FeCo2Pt5 (Imma)

FeCo2Pt5 was derived from Co3Ni5 (Cmmm) by replacing 33.3% of the Co by Fe in an ordered pattern, then replacing Ni by Pt, then rearranging the Fe and Co atoms into a pattern of space group Imma.

How was it computed?
r2SCAN: meta-GGA DFT (our DFT code), gave the structure
PBEsol: plane-wave DFT (our DFT code), relaxed for itself
PET-OMat-S: machine-learned potential, relaxed for itself

Computing times, on virtual CPUs of a shared AMD EPYC server
Method | k-points | One run
r2SCAN (our DFT code) | 7×7×7 | 2.3 min on 8 CPUs
r2SCAN (VASP) | 7×7×7 | not given
PBEsol (our DFT code) | 7×7×7 | 2.7 min on 2 CPUs
r2SCAN (our DFT code, second run) | 7×7×7 | 2.6 min on 4 CPUs
PET-OMat-S | n/a | under 1 s on 1 CPU
PBEsol+DMFT (w2dynamics) | 6×6×6 | not given
One run is the wall time to compute the 16-atom cell from scratch, at fixed geometry with those k-points, plus any analysis of its bands, orbitals and charges, which differs between methods. DMFT's k-points and times are for primitive cells, which can have fewer atoms, and one run covers its bands and all the iterations of its loop.

r2SCAN tends to overstate a metal's moments. Bulk FeCo2Pt5 (Imma order) was computed with parallel spins. At its relaxed geometry under PBEsol, one antiparallel start ends about 25 meV per magnetic atom higher, and no other order was tried. The k-mesh alone can make changes of about 3% in the density of states, so its trend here is hardly resolved.

Where are the atoms?
data_FeCo2Pt5
_symmetry_space_group_name_H-M 'Imma'
_symmetry_Int_Tables_number 74
_cell_length_a 7.671
_cell_length_b 7.676
_cell_length_c 7.66
_cell_angle_alpha 90
_cell_angle_beta 90
_cell_angle_gamma 90
loop_
_atom_site_label
_atom_site_fract_x
_atom_site_fract_y
_atom_site_fract_z
Co1 0.25 0.25 0.75
Fe1 0 0.75 0.0041
Co2 0 0.25 0.5051
Pt1 0.25 0.25 0.25
Pt2 0.2493 0 0
Pt3 0 0.0121 0.7482

What does the calculation predict?
Method | Formation energy (eV/atom) | Spin moment per atom (μB) | Volume per atom (Å³) | Bulk modulus (GPa)
r2SCAN | −0.215 | 1.20 | 14.10 | n/a
PBEsol | −0.108 | 1.07 | 13.66 | n/a
PET-OMat-S | −0.145 | n/a | 14.19 | 143

It has no band gap in r2SCAN, and the states at the Fermi level are mainly Pt d and Co d. The force field EAM disagrees on the bulk modulus, giving 255 GPa. Dynamical mean-field theory (PBEsol+DMFT in w2dynamics; U = 7.3 eV and J = 0.88 eV on Co d; U = 6.6 eV and J = 0.82 eV on Fe d) describes the paramagnet at 600 K. Such results depend on U and J. The paramagnet is a bad metal, in which d electrons of Fe scatter too strongly to form quasiparticles, so it has no mass enhancement. It has unscreened d moments of up to 2.8 μB.

What is known of its stability?
At 0 K, PET-OMat-S finds no imaginary vibration at the zone centre.